Relaxed structures: AuO2

The crystal structure of AuO2 was changed from Fd-3m to anatase, rutile or fluorite. The composition was held, and the atoms and the lattice relaxed within each structure's symmetry.

AuO2 (Fd-3m), unstable to distortion according to a learned potential, relaxed in r2SCAN (VASP):
{"group": "Fd-3m", "origin": 2, "cell": {"a": 9.205}, "sites": [["Au", "16c", 0, 0, 0], ["O", "32e", 0.0244, 0.0244, 0.2256]]}

AuO2 (Fd-3m), unstable to distortion according to a learned potential, relaxed in PBEsol (Quantum ESPRESSO):
{"group": "Fd-3m", "origin": 2, "cell": {"a": 9.18}, "sites": [["Au", "16c", 0, 0, 0], ["O", "32e", 0.024, 0.024, 0.226]]}

AuO2 (I41/amd), relaxed in r2SCAN (VASP):
{"group": "I4_1/amd", "origin": 2, "cell": {"a": 4.168, "c": 9.454}, "sites": [["Au", "4a", 0, 0.25, 0.875], ["O", "8e", 0, 0.25, 0.0883]]}

AuO2 (P42/mnm), unstable to distortion according to a learned potential, relaxed in r2SCAN (VASP):
{"group": "P4_2/mnm", "cell": {"a": 4.578, "c": 3.398}, "sites": [["Au", "2a", 0, 0, 0], ["O", "4f", 0.1885, 0.8115, 0.5]]}

AuO2 (P42/mnm), unstable to distortion according to a learned potential, relaxed in PBEsol (Quantum ESPRESSO):
{"group": "P4_2/mnm", "cell": {"a": 4.571, "c": 3.384}, "sites": [["Au", "2a", 0, 0, 0], ["O", "4f", 0.1885, 0.8115, 0.5]]}

AuO2 (Fm-3m), unstable to distortion according to a learned potential, relaxed in r2SCAN (VASP):
{"group": "Fm-3m", "cell": {"a": 5.138}, "sites": [["Au", "4a", 0, 0, 0], ["O", "8c", 0.25, 0.25, 0.25]]}

AuO2 (Fm-3m), unstable to distortion according to a learned potential, relaxed in PBEsol (Quantum ESPRESSO):
{"group": "Fm-3m", "cell": {"a": 5.119}, "sites": [["Au", "4a", 0, 0, 0], ["O", "8c", 0.25, 0.25, 0.25]]}
